Relaxed structures: VO2

The outermost plane of O on both faces of a (110) film of VO2 was replaced by S or Se. The film has 24 atoms in its cell. They relaxed, at the in-plane lattice that an earlier step gave it.

A (110) film of VO2, about 13 Å thick, spin-polarized, relaxed in PBEsol:
24
Lattice="2.8014 0 0 0 6.4162 0 0 0 25.2012" pbc="T T F"
O 0 3.209 6.432
V 1.401 3.209 7.502
O 1.401 1.224 7.604
O 1.401 5.194 7.604
V 0 0.001 8.012
O 0 3.209 8.931
O 0 0.001 9.734
V 0 3.209 10.755
O 1.401 1.918 10.943
O 1.401 4.5 10.943
V 1.401 0.001 11.166
O 0 0.001 12.372
O 0 3.209 12.83
V 1.401 3.209 14.035
O 1.401 1.292 14.258
O 1.401 5.126 14.258
V 0 0.001 14.446
O 0 3.209 15.467
O 0 0.001 16.27
V 0 3.209 17.189
O 1.401 1.986 17.597
O 1.401 4.432 17.597
V 1.401 0.001 17.699
O 0 0.001 18.769

A (110) film of VO2, about 13 Å thick, spin-polarized, relaxed in r2SCAN:
24
Lattice="2.8014 0 0 0 6.4162 0 0 0 25.2012" pbc="T T F"
O 0 3.209 6.381
V 1.401 3.209 7.447
O 1.401 1.217 7.575
O 1.401 5.201 7.575
V 0 0.001 8.001
O 0 3.209 8.898
O 0 0.001 9.72
V 0 3.209 10.706
O 1.401 1.925 10.928
O 1.401 4.493 10.928
V 1.401 0.001 11.171
O 0 0.001 12.373
O 0 3.209 12.828
V 1.401 3.209 14.031
O 1.401 1.285 14.273
O 1.401 5.133 14.273
V 0 0.001 14.496
O 0 3.209 15.481
O 0 0.001 16.303
V 0 3.209 17.2
O 1.401 1.993 17.627
O 1.401 4.425 17.627
V 1.401 0.001 17.755
O 0 0.001 18.82

A (110) film of VO2, about 13 Å thick, with Se for the outermost O, spin-polarized, relaxed in PBEsol:
24
Lattice="2.8014 0 0 0 6.4162 0 0 0 25.3368" pbc="T T F"
Se 0 3.209 5.659
O 1.401 1.236 7.684
V 1.401 3.209 7.672
O 1.401 5.182 7.684
V 0 0.001 8.08
O 0 3.209 8.962
O 0 0.001 9.801
V 0 3.209 10.899
O 1.401 1.914 10.998
O 1.401 4.504 10.998
V 1.401 0.001 11.219
O 0 0.001 12.446
O 0 3.209 12.891
V 1.401 3.209 14.118
O 1.401 1.296 14.339
O 1.401 5.122 14.339
V 0 0.001 14.438
O 0 3.209 15.536
O 0 0.001 16.375
V 0 3.209 17.257
V 1.401 0.001 17.664
O 1.401 1.974 17.653
O 1.401 4.444 17.653
Se 0 0.001 19.678

A (110) film of VO2, about 13 Å thick, with Se for the outermost O, spin-polarized, relaxed in r2SCAN:
24
Lattice="2.8014 0 0 0 6.4162 0 0 0 25.3368" pbc="T T F"
Se 0 3.209 5.574
O 1.401 1.223 7.631
O 1.401 5.196 7.631
V 1.401 3.209 7.665
V 0 0.001 8.05
O 0 3.209 8.916
O 0 0.001 9.763
V 0 3.209 10.929
O 1.401 1.91 10.976
O 1.401 4.508 10.976
V 1.401 0.001 11.2
O 0 0.001 12.447
O 0 3.209 12.89
V 1.401 3.209 14.137
V 0 0.001 14.408
O 1.401 1.3 14.361
O 1.401 5.118 14.361
O 0 3.209 15.574
O 0 0.001 16.421
V 0 3.209 17.286
V 1.401 0.001 17.672
O 1.401 1.988 17.706
O 1.401 4.431 17.706
Se 0 0.001 19.762
